Relaxed structures: NaBaHfBiO6

A uniaxial stress strained NaBaHfBiO6 along [110]. Positive strain is tensile. The atoms and the rest of the lattice relaxed, so that the only stress is the imposed one.

NaBaHfBiO6 (F-43m), unstable to distortion according to a learned potential, relaxed in r2SCAN (VASP):
{"group": "F-43m", "cell": {"a": 8.284}, "sites": [["Ba", "4d", 0.25, 0.25, 0.75], ["Bi", "4a", 0, 0, 0], ["Hf", "4b", 0, 0, 0.5], ["Na", "4c", 0.25, 0.25, 0.25], ["O", "24f", 0, 0, 0.2519]]}

NaBaHfBiO6 (F-43m), -0.75% uniaxial strain along [110], relaxed in r2SCAN (VASP):
{"group": "Imm2", "cell": {"a": 5.814, "b": 5.875, "c": 8.293}, "sites": [["Ba", "2b", 0, 0.5, 0.2501], ["Bi", "2a", 0, 0, 0], ["Hf", "2a", 0, 0, 0.4997], ["Na", "2b", 0, 0.5, 0.756], ["O", "2a", 0, 0, 0.2514], ["O", "2a", 0, 0, 0.7477], ["O", "8e", 0.2488, 0.2475, 0.4988]]}

NaBaHfBiO6 (F-43m), -0.75% uniaxial strain along [110], relaxed in PBE (VASP):
{"group": "Imm2", "cell": {"a": 5.871, "b": 5.933, "c": 8.374}, "sites": [["Ba", "2b", 0, 0.5, 0.2501], ["Bi", "2a", 0, 0, 0], ["Hf", "2a", 0, 0, 0.4997], ["Na", "2b", 0, 0.5, 0.755], ["O", "2a", 0, 0, 0.2521], ["O", "2a", 0, 0, 0.7471], ["O", "8e", 0.2481, 0.247, 0.499]]}

NaBaHfBiO6 (F-43m), -1.5% uniaxial strain along [110], relaxed in r2SCAN (VASP):
{"group": "Imm2", "cell": {"a": 5.77, "b": 5.894, "c": 8.304}, "sites": [["Ba", "2b", 0, 0.5, 0.7498], ["Bi", "2a", 0, 0, 0.0001], ["Hf", "2a", 0, 0, 0.5006], ["Na", "2b", 0, 0.5, 0.2334], ["O", "2a", 0, 0, 0.2531], ["O", "2a", 0, 0, 0.7494], ["O", "8e", 0.2498, 0.2465, 0.5034]]}

NaBaHfBiO6 (F-43m), -1.5% uniaxial strain along [110], relaxed in PBE (VASP):
{"group": "Imm2", "cell": {"a": 5.826, "b": 5.952, "c": 8.386}, "sites": [["Ba", "2b", 0, 0.5, 0.7494], ["Bi", "2a", 0, 0, 0.0001], ["Hf", "2a", 0, 0, 0.5004], ["Na", "2b", 0, 0.5, 0.2301], ["O", "2a", 0, 0, 0.254], ["O", "2a", 0, 0, 0.749], ["O", "8e", 0.2495, 0.2456, 0.5042]]}

NaBaHfBiO6 (F-43m), -2.25% uniaxial strain along [110], relaxed in r2SCAN (VASP):
{"group": "Imm2", "cell": {"a": 5.726, "b": 5.912, "c": 8.315}, "sites": [["Ba", "2b", 0, 0.5, 0.7497], ["Bi", "2a", 0, 0, 0.0001], ["Hf", "2a", 0, 0, 0.5008], ["Na", "2b", 0, 0.5, 0.2281], ["O", "2a", 0, 0, 0.2535], ["O", "2a", 0, 0, 0.7498], ["O", "8e", 0.2496, 0.254, 0.0045]]}

NaBaHfBiO6 (F-43m), -2.25% uniaxial strain along [110], relaxed in PBE (VASP):
{"group": "Imm2", "cell": {"a": 5.782, "b": 5.97, "c": 8.396}, "sites": [["Ba", "2b", 0, 0.5, 0.7494], ["Bi", "2a", 0, 0, 0.9999], ["Hf", "2a", 0, 0, 0.5006], ["Na", "2b", 0, 0.5, 0.229], ["O", "2a", 0, 0, 0.2541], ["O", "2a", 0, 0, 0.7491], ["O", "8e", 0.2496, 0.2455, 0.5045]]}

NaBaHfBiO6 (F-43m), -2.25% uniaxial strain along [110], other dimensions held, relaxed in r2SCAN (VASP):
{"group": "Imm2", "cell": {"a": 5.726, "b": 5.858, "c": 8.285}, "sites": [["Ba", "2b", 0, 0.5, 0.7498], ["Bi", "2a", 0, 0, 0.9999], ["Hf", "2a", 0, 0, 0.5005], ["Na", "2b", 0, 0.5, 0.2375], ["O", "2a", 0, 0, 0.2527], ["O", "2a", 0, 0, 0.7491], ["O", "8e", 0.2495, 0.247, 0.5026]]}

NaBaHfBiO6 (F-43m), -2.25% uniaxial strain along [110], other dimensions held, relaxed in PBE (VASP):
{"group": "Imm2", "cell": {"a": 5.782, "b": 5.915, "c": 8.365}, "sites": [["Ba", "2b", 0, 0.5, 0.7496], ["Bi", "2a", 0, 0, 0.9999], ["Hf", "2a", 0, 0, 0.5004], ["Na", "2b", 0, 0.5, 0.2347], ["O", "2a", 0, 0, 0.2535], ["O", "2a", 0, 0, 0.7487], ["O", "8e", 0.2492, 0.2462, 0.5033]]}
